Relaxed structures: GaAlB2As4

The B and Ga atoms of GaAlB2As4 were arranged in different patterns on the sites that they share. All patterns used one cell of 16 atoms with 6 of these sites, and the atoms and the lattice relaxed.

GaAlB2As4 (Amm2), relaxed in HSE06 (VASP):
{"group": "Amm2", "cell": {"a": 3.649, "b": 7.296, "c": 10.782}, "sites": [["Al", "2b", 0.5, 0, 0.9993], ["As", "2a", 0, 0, 0.3567], ["As", "2a", 0, 0, 0.8555], ["As", "4e", 0.5, 0.2488, 0.1439], ["B", "4d", 0, 0.2498, 0.25], ["Ga", "2b", 0.5, 0, 0.5006]]}

GaAlB2As4 (Amm2), relaxed in PBEsol (VASP):
{"group": "Amm2", "cell": {"a": 3.647, "b": 7.291, "c": 10.793}, "sites": [["Al", "2b", 0.5, 0, 0.0009], ["As", "2a", 0, 0, 0.1451], ["As", "2a", 0, 0, 0.6433], ["As", "4e", 0.5, 0.2488, 0.8557], ["B", "4d", 0, 0.2499, 0.75], ["Ga", "2b", 0.5, 0, 0.4993]]}

GaAlB2As4 (Ima2), relaxed in PBEsol (VASP):
{"group": "Ima2", "cell": {"a": 7.396, "b": 7.492, "c": 10.437}, "sites": [["Al", "4a", 0, 0, 0.2513], ["As", "4b", 0.25, 0.0144, 0.6337], ["As", "4b", 0.25, 0.0264, 0.1135], ["As", "8c", 0.0178, 0.2301, 0.8747], ["B", "4a", 0, 0, 0.7531], ["B", "4b", 0.25, 0.2472, 0.9968], ["Ga", "4b", 0.25, 0.748, 0.5022]]}

GaAlB2As4 (Ima2), relaxed in r2SCAN (VASP):
{"group": "Ima2", "cell": {"a": 7.42, "b": 7.499, "c": 10.464}, "sites": [["Al", "4a", 0, 0, 0.7505], ["As", "4b", 0.25, 0.5136, 0.6336], ["As", "4b", 0.25, 0.5248, 0.1141], ["As", "8c", 0.0172, 0.7314, 0.8747], ["B", "4a", 0, 0, 0.2537], ["B", "4b", 0.25, 0.7457, 0.9969], ["Ga", "4b", 0.25, 0.2482, 0.5019]]}

GaAlB2As4 (P1), relaxed in PBEsol (VASP):
16
Lattice="-0.031 7.4091 0.0344 7.3942 -0.0311 -0.0215 -3.6967 3.6949 -5.2514" pbc="T T T"
Al -1.887 11.08 -5.215
Al 1.807 11.067 -5.228
As 0.115 7.258 -3.938
As 3.559 7.365 -3.859
As -0.006 3.877 -3.812
As 3.686 3.677 -3.746
B 3.706 1.857 -2.625
B 3.661 5.505 -2.626
B 0.016 5.557 -2.628
Ga -0.039 9.246 -2.6
As 1.837 5.538 -1.499
As 2.022 1.822 -1.444
As 5.519 5.404 -1.393
As 5.401 1.96 -1.314
Ga 1.823 3.677 -0.001
B 5.508 3.659 -0.002

GaAlB2As4 (P1), relaxed in r2SCAN (VASP):
16
Lattice="-0.0293 7.4276 0.0283 7.4158 -0.0294 -0.0179 -3.7092 3.7076 -5.2635" pbc="T T T"
Al -1.887 11.118 -5.233
Al 1.815 11.104 -5.241
As 0.11 7.283 -3.949
As 3.572 7.385 -3.873
As 3.699 3.689 -3.765
As -0.004 3.879 -3.83
B 3.711 1.871 -2.621
B 3.668 5.519 -2.631
B 0.021 5.566 -2.643
Ga -0.037 9.273 -2.611
As 1.842 5.556 -1.495
As 2.019 1.83 -1.44
As 5.534 5.427 -1.39
As 5.422 1.96 -1.316
Ga 1.829 3.689 -0.003
B 5.522 3.667 -0.002

GaAlB2As4 (Imm2), relaxed in PBEsol (VASP):
{"group": "Imm2", "cell": {"a": 7.426, "b": 7.456, "c": 10.514}, "sites": [["Al", "4c", 0.2465, 0, 0.9982], ["As", "2a", 0, 0, 0.1454], ["As", "2a", 0, 0, 0.6055], ["As", "2b", 0, 0.5, 0.1249], ["As", "2b", 0, 0.5, 0.6243], ["As", "8e", 0.2298, 0.2299, 0.3753], ["B", "4c", 0.242, 0, 0.4958], ["B", "4d", 0, 0.2412, 0.254], ["Ga", "4d", 0, 0.2476, 0.7513]]}

GaAlB2As4 (Imm2), relaxed in r2SCAN (VASP):
{"group": "Imm2", "cell": {"a": 7.445, "b": 7.47, "c": 10.539}, "sites": [["Al", "4c", 0.2476, 0.5, 0.9989], ["As", "2a", 0, 0, 0.1248], ["As", "2a", 0, 0, 0.6244], ["As", "2b", 0, 0.5, 0.1442], ["As", "2b", 0, 0.5, 0.6062], ["As", "8e", 0.2306, 0.2689, 0.3754], ["B", "4c", 0.2411, 0.5, 0.4952], ["B", "4d", 0, 0.2597, 0.2544], ["Ga", "4d", 0, 0.2517, 0.751]]}
